Computed properties of LiBiO2 (P21/m)

LiBiO2 was modelled from CuBiO2 (P21/m) by replacing Cu by Li.

VASP relaxed the cell in rev-vdW-DF2, with PBE PAW potentials (Li_sv, O, Bi_d), a 520 eV cutoff, Gaussian smearing of 0.02 eV. That geometry also served for the hybrid HSE06+D3(BJ) (VASP). A copy was also relaxed with the machine-learned potential MACE-MPA-0+D3(BJ).

Computing times, on virtual CPUs of a shared Intel Xeon server
Method | k-points | One run
rev-vdW-DF2 (VASP) | 5×7×5 | 2 min on 1 CPU
r2SCAN+D3(BJ) (VASP) | 5×7×5 | 4.4 min on 2 CPUs
DD-r2SCANH (VASP) | 3×4×3 | 3.2 min on 12 CPUs
HSE06+D3(BJ) (VASP) | 3×4×3 | 3.2 min on 12 CPUs
MACE-MPA-0+D3(BJ) | n/a | under 1 s on 1 CPU
One run is the wall time to compute the 8-atom cell from scratch, at fixed geometry with those k-points, plus any analysis of its bands, orbitals and charges, which differs between methods. One run of DD-r2SCANH (VASP) leaves out the run for its permittivity. Semilocal runs correct the energies, forces and stresses of HSE06+D3(BJ) (VASP) for a coarse k-mesh, and a single run's time leaves them out.

The cell's proportions changed by 45% as it relaxed. Spin-orbit coupling is left out of the properties listed below, though the crystal holds Bi. The HSE06+D3(BJ) k-mesh is coarse, which can put its gap about 0.05 eV off.

The crystal is monoclinic (P21/m). Its primitive cell in JSON:
{"lattice_angstrom": [[5.0421, 0.0, 0.6231], [0.0, 3.559, 0.0], [-1.8731, 0.0, 6.3247]], "species": ["O", "O", "O", "O", "Li", "Li", "Bi", "Bi"], "fractional": [[0.1365, 0.75, 0.6474], [0.8635, 0.25, 0.3526], [0.7536, 0.75, 0.005], [0.2464, 0.25, 0.995], [0.3834, 0.75, 0.8943], [0.6166, 0.25, 0.1057], [0.0843, 0.75, 0.2628], [0.9157, 0.25, 0.7372]]}

Property | Method and value
Band gap (eV) | rev-vdW-DF2 gives 2.19, HSE06+D3(BJ) gives 3.32
Formation energy (eV/atom) | rev-vdW-DF2 gives −1.628, MACE-MPA-0+D3(BJ) gives −1.677
Volume per atom (Å³) | rev-vdW-DF2 gives 14.71, MACE-MPA-0+D3(BJ) gives 14.96
Bulk modulus (GPa) | rev-vdW-DF2 gives 46, MACE-MPA-0+D3(BJ) gives 43

In rev-vdW-DF2 the gap is nearly direct; the valence edge is mainly O p; the conduction edge is mainly Bi p and O p.

At 0 K, rev-vdW-DF2 finds no imaginary vibration at the zone centre.